Orthorhombic Pt3Zn5 from first principles

The starting structure is a calculated one from the Alexandria database (agm003264849).

Method
r2SCAN: meta-GGA DFT (our DFT code), gave the structure
PBEsol: plane-wave DFT (our DFT code), relaxed for itself
MACE-MPA-0: machine-learned potential, relaxed for itself

Computing times, on virtual CPUs of a shared AMD EPYC server
Method | k-points | One run
r2SCAN (our DFT code) | 8×8×10 | 60 s on 1 CPU
PBEsol (our DFT code) | 8×8×10 | 49 s on 1 CPU
MVS (VASP) | 8×8×10 | not given
r2SCAN+SOC (our DFT code) | 8×8×10 | 2.1 min on 2 CPUs
HSE06 (our DFT code) | 7×7×8 | 63 s on 8 CPUs
MACE-MPA-0 | n/a | under 1 s on 1 CPU
One run is the wall time to compute the 8-atom cell from scratch, at fixed geometry with those k-points, plus any analysis of its bands, orbitals and charges, which differs between methods.

The resistivity is only the part that phonons cause in a perfect, ordered crystal, by the Boltzmann equation with harmonic phonons and no thermal expansion. In tests, half of 74 compounds measured 1.1 to 2 times r2SCAN's value, or 1.2 to 2.1 times PBEsol's, in part from their defects. A quarter measured more, carbides often several times as much, and a few about a third less than was computed. Spin-orbit coupling is left out, and can matter with Pt: in tests with Ta, W, Re, Ir and Pt, leaving it out put the resistivity 4 to 36% low. The mean over directions is the inverse of the mean conductivity, and is near a polycrystal's value. The density of states is a broadened average over interpolated bands, and can be 20% or more from the value at the Fermi level itself.

Structure
Orthorhombic, Cmmm (No. 65), with a = 7.339 Å, b = 7.664 Å, c = 4.022 Å
Zn 2b (0, 1/2, 0), 4e (1/4, 1/4, 0), 4j (0, 0.220, 1/2)
Pt 2a (0, 0, 0), 4h (0.285, 0, 1/2)

Stability
At 0 K, r2SCAN finds no imaginary vibration in a supercell of 96 atoms.

Properties
Property | r2SCAN | PBEsol | MACE-MPA-0
Formation energy (eV/atom) | −0.513 | −0.466 | −0.463
Volume per atom (Å³) | 14.14 | 13.95 | 14.55
Resistivity from phonons at 300 K (mean over directions), in μΩ cm | 10.56 | 9.69 | n/a
Bulk modulus (GPa) | n/a | 175 | 140
Density of states at E_F (states/eV per atom) | 0.24 | 0.24 | n/a
Shear modulus (GPa) | n/a | 62 | 38
Debye temperature from elasticity (K) | n/a | 297 | 235

It has no band gap in r2SCAN. It has none in HSE06 either.